Relaxed structures: VTaNbC3

In VTaNbC3, every V atom was replaced by Ti, Mo or Hf. Each began in the structure of VTaNbC3, and the atoms and the lattice relaxed within its symmetry.

VTaNbC3 (P4mm), relaxed in PBEsol (our DFT code):
{"group": "P4mm", "cell": {"a": 3.089, "c": 13.01}, "sites": [["C", "1a", 0, 0, 0.159], ["C", "1a", 0, 0, 0.503], ["C", "1a", 0, 0, 0.8399], ["C", "1b", 0.5, 0.5, 0.3299], ["C", "1b", 0.5, 0.5, 0.6757], ["C", "1b", 0.5, 0.5, 0.9927], ["Nb", "1b", 0.5, 0.5, 0.1562], ["Nb", "1b", 0.5, 0.5, 0.5019], ["Ta", "1a", 0, 0, 0.332], ["Ta", "1a", 0, 0, 0.6752], ["V", "1a", 0, 0, 0.9933], ["V", "1b", 0.5, 0.5, 0.8412]]}

VTaNbC3 (P4mm), relaxed in AM05 (VASP):
{"group": "P4mm", "cell": {"a": 3.092, "c": 13.026}, "sites": [["C", "1a", 0, 0, 0.1592], ["C", "1a", 0, 0, 0.503], ["C", "1a", 0, 0, 0.8397], ["C", "1b", 0.5, 0.5, 0.3299], ["C", "1b", 0.5, 0.5, 0.6761], ["C", "1b", 0.5, 0.5, 0.9923], ["Nb", "1b", 0.5, 0.5, 0.1559], ["Nb", "1b", 0.5, 0.5, 0.5021], ["Ta", "1a", 0, 0, 0.3322], ["Ta", "1a", 0, 0, 0.6753], ["V", "1a", 0, 0, 0.9931], ["V", "1b", 0.5, 0.5, 0.8411]]}

VTaNbC3 (P4mm), relaxed in SOGGA (VASP):
{"group": "P4mm", "cell": {"a": 3.083, "c": 12.978}, "sites": [["C", "1a", 0, 0, 0.1589], ["C", "1a", 0, 0, 0.5029], ["C", "1a", 0, 0, 0.84], ["C", "1b", 0.5, 0.5, 0.3299], ["C", "1b", 0.5, 0.5, 0.6755], ["C", "1b", 0.5, 0.5, 0.9929], ["Nb", "1b", 0.5, 0.5, 0.1565], ["Nb", "1b", 0.5, 0.5, 0.5019], ["Ta", "1a", 0, 0, 0.3318], ["Ta", "1a", 0, 0, 0.6749], ["V", "1a", 0, 0, 0.9937], ["V", "1b", 0.5, 0.5, 0.8409]]}

VTaNbC3 (P4mm), relaxed in r2SCAN+rVV10 (VASP):
{"group": "P4mm", "cell": {"a": 3.111, "c": 13.153}, "sites": [["C", "1a", 0, 0, 0.1595], ["C", "1a", 0, 0, 0.5035], ["C", "1a", 0, 0, 0.8394], ["C", "1b", 0.5, 0.5, 0.3297], ["C", "1b", 0.5, 0.5, 0.6763], ["C", "1b", 0.5, 0.5, 0.9921], ["Nb", "1b", 0.5, 0.5, 0.1543], ["Nb", "1b", 0.5, 0.5, 0.5017], ["Ta", "1a", 0, 0, 0.3332], ["Ta", "1a", 0, 0, 0.6763], ["V", "1a", 0, 0, 0.9917], ["V", "1b", 0.5, 0.5, 0.8423]]}

VTaNbC3 (P4mm), relaxed in HSE06 (our DFT code):
{"group": "P4mm", "cell": {"a": 3.088, "c": 13.05}, "sites": [["C", "1a", 0, 0, 0.1589], ["C", "1a", 0, 0, 0.5036], ["C", "1a", 0, 0, 0.8401], ["C", "1b", 0.5, 0.5, 0.3291], ["C", "1b", 0.5, 0.5, 0.676], ["C", "1b", 0.5, 0.5, 0.9925], ["Nb", "1b", 0.5, 0.5, 0.1544], ["Nb", "1b", 0.5, 0.5, 0.5011], ["Ta", "1a", 0, 0, 0.3331], ["Ta", "1a", 0, 0, 0.6757], ["V", "1a", 0, 0, 0.9921], ["V", "1b", 0.5, 0.5, 0.8434]]}

VTaNbC3 (P4mm), relaxed in LDA (SIESTA):
{"group": "P4mm", "cell": {"a": 3.074, "c": 12.943}, "sites": [["C", "1a", 0, 0, 0.1593], ["C", "1a", 0, 0, 0.5029], ["C", "1a", 0, 0, 0.8397], ["C", "1b", 0.5, 0.5, 0.3301], ["C", "1b", 0.5, 0.5, 0.6756], ["C", "1b", 0.5, 0.5, 0.9927], ["Nb", "1b", 0.5, 0.5, 0.1567], ["Nb", "1b", 0.5, 0.5, 0.502], ["Ta", "1a", 0, 0, 0.3319], ["Ta", "1a", 0, 0, 0.675], ["V", "1a", 0, 0, 0.9934], ["V", "1b", 0.5, 0.5, 0.8407]]}

TiTaNbC3 (P4mm), relaxed in PBEsol (our DFT code):
{"group": "P4mm", "cell": {"a": 3.116, "c": 13.18}, "sites": [["C", "1a", 0, 0, 0.1628], ["C", "1a", 0, 0, 0.5013], ["C", "1a", 0, 0, 0.8358], ["C", "1b", 0.5, 0.5, 0.3318], ["C", "1b", 0.5, 0.5, 0.6715], ["C", "1b", 0.5, 0.5, 0.997], ["Nb", "1b", 0.5, 0.5, 0.1602], ["Nb", "1b", 0.5, 0.5, 0.5012], ["Ta", "1a", 0, 0, 0.3322], ["Ta", "1a", 0, 0, 0.6726], ["Ti", "1a", 0, 0, 0.9961], ["Ti", "1b", 0.5, 0.5, 0.8377]]}

TiTaNbC3 (P4mm), relaxed in AM05 (VASP):
{"group": "P4mm", "cell": {"a": 3.118, "c": 13.191}, "sites": [["C", "1a", 0, 0, 0.1628], ["C", "1a", 0, 0, 0.5014], ["C", "1a", 0, 0, 0.8357], ["C", "1b", 0.5, 0.5, 0.3318], ["C", "1b", 0.5, 0.5, 0.6719], ["C", "1b", 0.5, 0.5, 0.9965], ["Nb", "1b", 0.5, 0.5, 0.16], ["Nb", "1b", 0.5, 0.5, 0.5014], ["Ta", "1a", 0, 0, 0.3322], ["Ta", "1a", 0, 0, 0.6728], ["Ti", "1a", 0, 0, 0.9959], ["Ti", "1b", 0.5, 0.5, 0.8376]]}

TiTaNbC3 (P4mm), relaxed in SOGGA (VASP):
{"group": "P4mm", "cell": {"a": 3.109, "c": 13.154}, "sites": [["C", "1a", 0, 0, 0.1627], ["C", "1a", 0, 0, 0.5013], ["C", "1a", 0, 0, 0.8359], ["C", "1b", 0.5, 0.5, 0.3318], ["C", "1b", 0.5, 0.5, 0.6713], ["C", "1b", 0.5, 0.5, 0.9971], ["Nb", "1b", 0.5, 0.5, 0.1604], ["Nb", "1b", 0.5, 0.5, 0.5011], ["Ta", "1a", 0, 0, 0.3322], ["Ta", "1a", 0, 0, 0.6724], ["Ti", "1a", 0, 0, 0.9963], ["Ti", "1b", 0.5, 0.5, 0.8376]]}

TiTaNbC3 (P4mm), relaxed in r2SCAN+rVV10 (VASP):
{"group": "P4mm", "cell": {"a": 3.141, "c": 13.287}, "sites": [["C", "1a", 0, 0, 0.1629], ["C", "1a", 0, 0, 0.5015], ["C", "1a", 0, 0, 0.8355], ["C", "1b", 0.5, 0.5, 0.3318], ["C", "1b", 0.5, 0.5, 0.6721], ["C", "1b", 0.5, 0.5, 0.9963], ["Nb", "1b", 0.5, 0.5, 0.1595], ["Nb", "1b", 0.5, 0.5, 0.5014], ["Ta", "1a", 0, 0, 0.3323], ["Ta", "1a", 0, 0, 0.6734], ["Ti", "1a", 0, 0, 0.9953], ["Ti", "1b", 0.5, 0.5, 0.8379]]}

TiTaNbC3 (P4mm), relaxed in HSE06 (our DFT code):
{"group": "P4mm", "cell": {"a": 3.121, "c": 13.191}, "sites": [["C", "1a", 0, 0, 0.1626], ["C", "1a", 0, 0, 0.5013], ["C", "1a", 0, 0, 0.8361], ["C", "1b", 0.5, 0.5, 0.3317], ["C", "1b", 0.5, 0.5, 0.6716], ["C", "1b", 0.5, 0.5, 0.9969], ["Nb", "1b", 0.5, 0.5, 0.1601], ["Nb", "1b", 0.5, 0.5, 0.501], ["Ta", "1a", 0, 0, 0.3321], ["Ta", "1a", 0, 0, 0.6726], ["Ti", "1a", 0, 0, 0.9958], ["Ti", "1b", 0.5, 0.5, 0.8382]]}

TiTaNbC3 (P4mm), relaxed in LDA (SIESTA):
{"group": "P4mm", "cell": {"a": 3.099, "c": 13.113}, "sites": [["C", "1a", 0, 0, 0.1629], ["C", "1a", 0, 0, 0.5013], ["C", "1a", 0, 0, 0.8357], ["C", "1b", 0.5, 0.5, 0.3318], ["C", "1b", 0.5, 0.5, 0.6716], ["C", "1b", 0.5, 0.5, 0.9968], ["Nb", "1b", 0.5, 0.5, 0.1604], ["Nb", "1b", 0.5, 0.5, 0.5012], ["Ta", "1a", 0, 0, 0.3323], ["Ta", "1a", 0, 0, 0.6725], ["Ti", "1a", 0, 0, 0.996], ["Ti", "1b", 0.5, 0.5, 0.8375]]}

MoTaNbC3 (P4mm), unstable to distortion according to a learned potential, relaxed in PBEsol (our DFT code):
{"group": "P4mm", "cell": {"a": 3.118, "c": 13.218}, "sites": [["C", "1a", 0, 0, 0.1648], ["C", "1a", 0, 0, 0.5009], ["C", "1a", 0, 0, 0.8354], ["C", "1b", 0.5, 0.5, 0.3321], ["C", "1b", 0.5, 0.5, 0.6694], ["C", "1b", 0.5, 0.5, 0.9973], ["Mo", "1a", 0, 0, 0.9989], ["Mo", "1b", 0.5, 0.5, 0.8358], ["Nb", "1b", 0.5, 0.5, 0.1627], ["Nb", "1b", 0.5, 0.5, 0.5009], ["Ta", "1a", 0, 0, 0.3326], ["Ta", "1a", 0, 0, 0.6692]]}

MoTaNbC3 (P4mm), unstable to distortion according to a learned potential, relaxed in AM05 (VASP):
{"group": "P4mm", "cell": {"a": 3.118, "c": 13.217}, "sites": [["C", "1a", 0, 0, 0.1645], ["C", "1a", 0, 0, 0.501], ["C", "1a", 0, 0, 0.8356], ["C", "1b", 0.5, 0.5, 0.3321], ["C", "1b", 0.5, 0.5, 0.6701], ["C", "1b", 0.5, 0.5, 0.9965], ["Mo", "1a", 0, 0, 0.9985], ["Mo", "1b", 0.5, 0.5, 0.8357], ["Nb", "1b", 0.5, 0.5, 0.1625], ["Nb", "1b", 0.5, 0.5, 0.5012], ["Ta", "1a", 0, 0, 0.3326], ["Ta", "1a", 0, 0, 0.6696]]}

MoTaNbC3 (P4mm), unstable to distortion according to a learned potential, relaxed in SOGGA (VASP):
{"group": "P4mm", "cell": {"a": 3.111, "c": 13.189}, "sites": [["C", "1a", 0, 0, 0.1647], ["C", "1a", 0, 0, 0.5009], ["C", "1a", 0, 0, 0.8356], ["C", "1b", 0.5, 0.5, 0.3321], ["C", "1b", 0.5, 0.5, 0.6693], ["C", "1b", 0.5, 0.5, 0.9973], ["Mo", "1a", 0, 0, 0.999], ["Mo", "1b", 0.5, 0.5, 0.8357], ["Nb", "1b", 0.5, 0.5, 0.1628], ["Nb", "1b", 0.5, 0.5, 0.5009], ["Ta", "1a", 0, 0, 0.3325], ["Ta", "1a", 0, 0, 0.6692]]}

MoTaNbC3 (P4mm), unstable to distortion according to a learned potential, relaxed in r2SCAN+rVV10 (VASP):
{"group": "P4mm", "cell": {"a": 3.142, "c": 13.322}, "sites": [["C", "1a", 0, 0, 0.1649], ["C", "1a", 0, 0, 0.5012], ["C", "1a", 0, 0, 0.835], ["C", "1b", 0.5, 0.5, 0.3318], ["C", "1b", 0.5, 0.5, 0.6702], ["C", "1b", 0.5, 0.5, 0.9967], ["Mo", "1a", 0, 0, 0.9975], ["Mo", "1b", 0.5, 0.5, 0.837], ["Nb", "1b", 0.5, 0.5, 0.1619], ["Nb", "1b", 0.5, 0.5, 0.5011], ["Ta", "1a", 0, 0, 0.333], ["Ta", "1a", 0, 0, 0.6695]]}

MoTaNbC3 (P4mm), unstable to distortion according to a learned potential, relaxed in HSE06 (our DFT code):
{"group": "P4mm", "cell": {"a": 3.119, "c": 13.229}, "sites": [["C", "1a", 0, 0, 0.1646], ["C", "1a", 0, 0, 0.5011], ["C", "1a", 0, 0, 0.8352], ["C", "1b", 0.5, 0.5, 0.3317], ["C", "1b", 0.5, 0.5, 0.6695], ["C", "1b", 0.5, 0.5, 0.9977], ["Mo", "1a", 0, 0, 0.9975], ["Mo", "1b", 0.5, 0.5, 0.8377], ["Nb", "1b", 0.5, 0.5, 0.1619], ["Nb", "1b", 0.5, 0.5, 0.5007], ["Ta", "1a", 0, 0, 0.3328], ["Ta", "1a", 0, 0, 0.6696]]}

HfTaNbC3 (P4mm), relaxed in AM05 (VASP):
{"group": "P4mm", "cell": {"a": 3.179, "c": 13.488}, "sites": [["C", "1a", 0, 0, 0.171], ["C", "1a", 0, 0, 0.4993], ["C", "1a", 0, 0, 0.8291], ["C", "1b", 0.5, 0.5, 0.0025], ["C", "1b", 0.5, 0.5, 0.334], ["C", "1b", 0.5, 0.5, 0.6638], ["Hf", "1a", 0, 0, 0.0013], ["Hf", "1b", 0.5, 0.5, 0.8322], ["Nb", "1b", 0.5, 0.5, 0.1684], ["Nb", "1b", 0.5, 0.5, 0.499], ["Ta", "1a", 0, 0, 0.3346], ["Ta", "1a", 0, 0, 0.6646]]}

HfTaNbC3 (P4mm), relaxed in SOGGA (VASP):
{"group": "P4mm", "cell": {"a": 3.172, "c": 13.458}, "sites": [["C", "1a", 0, 0, 0.171], ["C", "1a", 0, 0, 0.4992], ["C", "1a", 0, 0, 0.8292], ["C", "1b", 0.5, 0.5, 0.0033], ["C", "1b", 0.5, 0.5, 0.334], ["C", "1b", 0.5, 0.5, 0.6632], ["Hf", "1a", 0, 0, 0.0017], ["Hf", "1b", 0.5, 0.5, 0.8322], ["Nb", "1b", 0.5, 0.5, 0.1687], ["Nb", "1b", 0.5, 0.5, 0.4987], ["Ta", "1a", 0, 0, 0.3346], ["Ta", "1a", 0, 0, 0.6643]]}

HfTaNbC3 (P4mm), relaxed in r2SCAN+rVV10 (VASP):
{"group": "P4mm", "cell": {"a": 3.202, "c": 13.576}, "sites": [["C", "1a", 0, 0, 0.171], ["C", "1a", 0, 0, 0.4993], ["C", "1a", 0, 0, 0.8291], ["C", "1b", 0.5, 0.5, 0.0022], ["C", "1b", 0.5, 0.5, 0.334], ["C", "1b", 0.5, 0.5, 0.6641], ["Hf", "1a", 0, 0, 0.0012], ["Hf", "1b", 0.5, 0.5, 0.8324], ["Nb", "1b", 0.5, 0.5, 0.1683], ["Nb", "1b", 0.5, 0.5, 0.4991], ["Ta", "1a", 0, 0, 0.3346], ["Ta", "1a", 0, 0, 0.6647]]}

TiTaNbC3 (P4mm), held on the lattice of VTaNbC3, relaxed in r2SCAN (our DFT code):
{"group": "P4mm", "cell": {"a": 3.106, "c": 13.125}, "sites": [["C", "1a", 0, 0, 0.1628], ["C", "1a", 0, 0, 0.5014], ["C", "1a", 0, 0, 0.8358], ["C", "1b", 0.5, 0.5, 0.3317], ["C", "1b", 0.5, 0.5, 0.6716], ["C", "1b", 0.5, 0.5, 0.9968], ["Nb", "1b", 0.5, 0.5, 0.1599], ["Nb", "1b", 0.5, 0.5, 0.5012], ["Ta", "1a", 0, 0, 0.3321], ["Ta", "1a", 0, 0, 0.6729], ["Ti", "1a", 0, 0, 0.9958], ["Ti", "1b", 0.5, 0.5, 0.8379]]}

TiTaNbC3 (P4mm), held on the lattice of VTaNbC3, relaxed in PBEsol (our DFT code):
{"group": "P4mm", "cell": {"a": 3.089, "c": 13.01}, "sites": [["C", "1a", 0, 0, 0.1625], ["C", "1a", 0, 0, 0.5014], ["C", "1a", 0, 0, 0.8362], ["C", "1b", 0.5, 0.5, 0.3317], ["C", "1b", 0.5, 0.5, 0.6717], ["C", "1b", 0.5, 0.5, 0.9968], ["Nb", "1b", 0.5, 0.5, 0.1603], ["Nb", "1b", 0.5, 0.5, 0.5013], ["Ta", "1a", 0, 0, 0.332], ["Ta", "1a", 0, 0, 0.6725], ["Ti", "1a", 0, 0, 0.9962], ["Ti", "1b", 0.5, 0.5, 0.8375]]}

TiTaNbC3 (P4mm), held on the lattice of VTaNbC3, relaxed in AM05 (VASP):
{"group": "P4mm", "cell": {"a": 3.092, "c": 13.026}, "sites": [["C", "1a", 0, 0, 0.1625], ["C", "1a", 0, 0, 0.5014], ["C", "1a", 0, 0, 0.836], ["C", "1b", 0.5, 0.5, 0.3318], ["C", "1b", 0.5, 0.5, 0.6721], ["C", "1b", 0.5, 0.5, 0.9962], ["Nb", "1b", 0.5, 0.5, 0.1601], ["Nb", "1b", 0.5, 0.5, 0.5015], ["Ta", "1a", 0, 0, 0.3321], ["Ta", "1a", 0, 0, 0.6727], ["Ti", "1a", 0, 0, 0.996], ["Ti", "1b", 0.5, 0.5, 0.8374]]}

TiTaNbC3 (P4mm), held on the lattice of VTaNbC3, relaxed in SOGGA (VASP):
{"group": "P4mm", "cell": {"a": 3.084, "c": 12.979}, "sites": [["C", "1a", 0, 0, 0.1624], ["C", "1a", 0, 0, 0.5013], ["C", "1a", 0, 0, 0.8363], ["C", "1b", 0.5, 0.5, 0.3317], ["C", "1b", 0.5, 0.5, 0.6716], ["C", "1b", 0.5, 0.5, 0.9968], ["Nb", "1b", 0.5, 0.5, 0.1605], ["Nb", "1b", 0.5, 0.5, 0.5013], ["Ta", "1a", 0, 0, 0.332], ["Ta", "1a", 0, 0, 0.6723], ["Ti", "1a", 0, 0, 0.9964], ["Ti", "1b", 0.5, 0.5, 0.8374]]}

TiTaNbC3 (P4mm), held on the lattice of VTaNbC3, relaxed in r2SCAN+rVV10 (VASP):
{"group": "P4mm", "cell": {"a": 3.111, "c": 13.152}, "sites": [["C", "1a", 0, 0, 0.1627], ["C", "1a", 0, 0, 0.5015], ["C", "1a", 0, 0, 0.8358], ["C", "1b", 0.5, 0.5, 0.3317], ["C", "1b", 0.5, 0.5, 0.6723], ["C", "1b", 0.5, 0.5, 0.9961], ["Nb", "1b", 0.5, 0.5, 0.1596], ["Nb", "1b", 0.5, 0.5, 0.5015], ["Ta", "1a", 0, 0, 0.3322], ["Ta", "1a", 0, 0, 0.6732], ["Ti", "1a", 0, 0, 0.9955], ["Ti", "1b", 0.5, 0.5, 0.8378]]}

TiTaNbC3 (P4mm), held on the lattice of VTaNbC3, relaxed in HSE06 (our DFT code):
{"group": "P4mm", "cell": {"a": 3.088, "c": 13.052}, "sites": [["C", "1a", 0, 0, 0.1624], ["C", "1a", 0, 0, 0.5013], ["C", "1a", 0, 0, 0.8363], ["C", "1b", 0.5, 0.5, 0.3316], ["C", "1b", 0.5, 0.5, 0.6717], ["C", "1b", 0.5, 0.5, 0.9967], ["Nb", "1b", 0.5, 0.5, 0.1602], ["Nb", "1b", 0.5, 0.5, 0.5012], ["Ta", "1a", 0, 0, 0.332], ["Ta", "1a", 0, 0, 0.6725], ["Ti", "1a", 0, 0, 0.996], ["Ti", "1b", 0.5, 0.5, 0.838]]}
